Relaxed structures: ZrFeNi4

In ZrFeNi4, a fraction x of the Ni atoms was replaced by Pd. Every composition used one cell of 6 atoms with 4 of these sites, and the atoms and the lattice relaxed.

ZrFeNi4 (F-43m), spin-polarized, relaxed in r2SCAN (VASP):
{"group": "F-43m", "cell": {"a": 6.7}, "sites": [["Fe", "4c", 0.25, 0.25, 0.25], ["Ni", "16e", 0.1239, 0.1239, 0.6239], ["Zr", "4a", 0, 0, 0]]}

ZrFeNi4 (F-43m), spin-polarized, relaxed in PBEsol (VASP):
{"group": "F-43m", "cell": {"a": 6.649}, "sites": [["Fe", "4d", 0.25, 0.25, 0.75], ["Ni", "16e", 0.1241, 0.1241, 0.3759], ["Zr", "4a", 0, 0, 0]]}

ZrFeNi3Pd (R3m), spin-polarized, relaxed in PBEsol (VASP):
{"group": "R3m", "cell": {"a": 4.716, "c": 12.389}, "sites": [["Fe", "3a", 0, 0, 0.2243], ["Ni", "9b", 0.0007, 0.5003, 0.1322], ["Pd", "3a", 0, 0, 0.6302], ["Zr", "3a", 0, 0, 0.999]]}

ZrFeNi2Pd2 (Imm2), spin-polarized, unstable to distortion according to a learned potential, relaxed in PBEsol (VASP):
{"group": "Imm2", "cell": {"a": 4.785, "b": 5.148, "c": 6.874}, "sites": [["Fe", "2b", 0, 0.5, 0.7788], ["Ni", "4c", 0.249, 0.5, 0.1164], ["Pd", "4d", 0, 0.2493, 0.3699], ["Zr", "2a", 0, 0, 0.9988]]}

ZrFeNiPd3 (R3m), spin-polarized, unstable to distortion according to a learned potential, relaxed in PBEsol (VASP):
{"group": "R3m", "cell": {"a": 5.129, "c": 11.817}, "sites": [["Fe", "3a", 0, 0, 0.2536], ["Ni", "3a", 0, 0, 0.6234], ["Pd", "9b", 0.0017, 0.5009, 0.1239], ["Zr", "3a", 0, 0, 0.0014]]}

ZrFePd4 (F-43m), spin-polarized, unstable to distortion according to a learned potential, relaxed in PBEsol (VASP):
{"group": "F-43m", "cell": {"a": 7.248}, "sites": [["Fe", "4c", 0.25, 0.25, 0.25], ["Pd", "16e", 0.1245, 0.1245, 0.6245], ["Zr", "4a", 0, 0, 0]]}
